Computed properties of Ga4TeS3Se2 (Cm)

This crystal was modelled from Ga2S2Se (I41md) by replacing 25% of the S by Te in an ordered pattern.

Structure relaxed by HSE06 in our DFT code. Also run on that structure: revTPSS (VASP). Relaxed separately: r2SCAN (our DFT code) and the machine-learned potential PET-OMat-S.

Computing times, on virtual CPUs of a shared AMD EPYC server
Method | k-points | One run
HSE06 (our DFT code) | 3×3×3 | 75 s on 2 CPUs
r2SCAN (our DFT code) | 5×5×5 | 2.4 min on 1 CPU
revTPSS (VASP) | 5×5×5 | not given
PET-OMat-S | n/a | under 1 s on 1 CPU
One run is the wall time to compute the 10-atom cell from scratch, at fixed geometry with those k-points, plus any analysis of its bands, orbitals and charges, which differs between methods. Semilocal runs correct the energies, forces and stresses of HSE06 (our DFT code) for a coarse k-mesh, and a single run's time leaves them out.

Spin-orbit coupling is left out of the properties listed below, though the crystal holds Te. The formation energy's elemental references include the S8 molecule.

Band gap (eV): HSE06 gives 2.73, r2SCAN gives 2.17, revTPSS gives 1.96
Formation energy (eV/atom): HSE06 gives −0.694, r2SCAN gives −0.703, PET-OMat-S gives −0.576
Volume per atom (Å³): HSE06 gives 27.47, r2SCAN gives 27.15, PET-OMat-S gives 28.21
Bulk modulus (GPa): PET-OMat-S gives 24
Harmonic-mean hole mass (m_e): r2SCAN gives 0.53
Shear modulus (GPa): PET-OMat-S gives 16
Debye temperature from elasticity (K): PET-OMat-S gives 218

In HSE06 the gap is nearly direct.

At 0 K, HSE06 finds no imaginary vibration at the zone centre.

The crystal is monoclinic (Cm). Its primitive cell in POSCAR format:
Ga4TeS3Se2
1.0
-3.5469 3.739 5.6262
3.5469 -3.325 5.3541
3.5469 3.325 -5.3541
Te S Ga Se
1 3 4 2
Direct
0.449 0.2361 0.2129
0.9643 0.1974 0.242
0.9345 0.2051 0.7294
0.9643 0.7223 0.7669
0.2238 0.9966 0.2272
0.7517 0.0156 0.2652
0.7708 0.9964 0.7744
0.7517 0.4865 0.7361
0.6522 0.6218 0.0304
0.3873 0.8718 0.5155